Crystal record: CoPt3 (Pmmm)

The starting structure is a calculated one from the Alexandria database (agm003163721).

Structure relaxed by r2SCAN in our DFT code. Also run on that structure: OFR2 (VASP). Relaxed separately: PBEsol (our DFT code) and the machine-learned potential PET-OMat-S.

Computing times, on virtual CPUs of a shared AMD EPYC server
Method | k-points | One run
r2SCAN (our DFT code) | 15×11×7 | 60 s on 2 CPUs
r2SCAN (VASP) | 15×11×7 | not given
PBEsol (our DFT code) | 15×11×7 | 60 s on 1 CPU
OFR2 (VASP) | 15×11×7 | not given
r2SCAN (our DFT code, second run) | 15×11×7 | 47 s on 1 CPU
HSE06 (our DFT code) | 14×10×7 | 88 s on 12 CPUs
PET-OMat-S | n/a | under 1 s on 1 CPU
PBEsol+DMFT (w2dynamics) | 14×10×6 | not given
One run is the wall time to compute the 4-atom cell from scratch, at fixed geometry with those k-points, plus any analysis of its bands, orbitals and charges, which differs between methods. DMFT's k-points and times are for primitive cells, which can have fewer atoms, and one run covers its bands and all the iterations of its loop.

r2SCAN tends to overstate a metal's moments. OFR2 is an orbital-free form of r2SCAN, made for metals, which takes the density's Laplacian in place of the kinetic energy density. The density of states is a broadened average over interpolated bands, and can be 20% or more from the value at the Fermi level itself. Bulk CoPt3 was computed with parallel spins. At its relaxed geometry under PBEsol, the lower of two antiparallel starts ends about 45 meV per magnetic atom higher, and no other order was tried.

Property | Method and value
Formation energy (eV/atom) | r2SCAN gives −0.087, PBEsol gives −0.031, PET-OMat-S gives −0.054
Bulk modulus (GPa) | PBEsol gives 266, PET-OMat-S gives 213
Density of states within 0.4 eV of E_F (states/eV per atom) | r2SCAN gives 1.00, PBEsol gives 1.26, OFR2 gives 1.19
Shear modulus (GPa) | PBEsol gives 100, PET-OMat-S gives 75

The hybrid HSE06 in our DFT code disagrees on the formation energy, giving −0.300 eV/atom.

A sample of this composition has been made, with a cell that fits Fm-3m (Dai et al., 2017).

At 0 K, PBEsol finds no imaginary vibration at the zone centre.

The crystal is orthorhombic (Pmmm). Its primitive cell in extended XYZ format, in Å:
4
Lattice="2.7151 0 0 0 3.8695 0 0 0 5.4997" pbc="T T T"
Co 0 0 0
Pt 0 0 2.75
Pt 1.358 1.935 1.318
Pt 1.358 1.935 4.182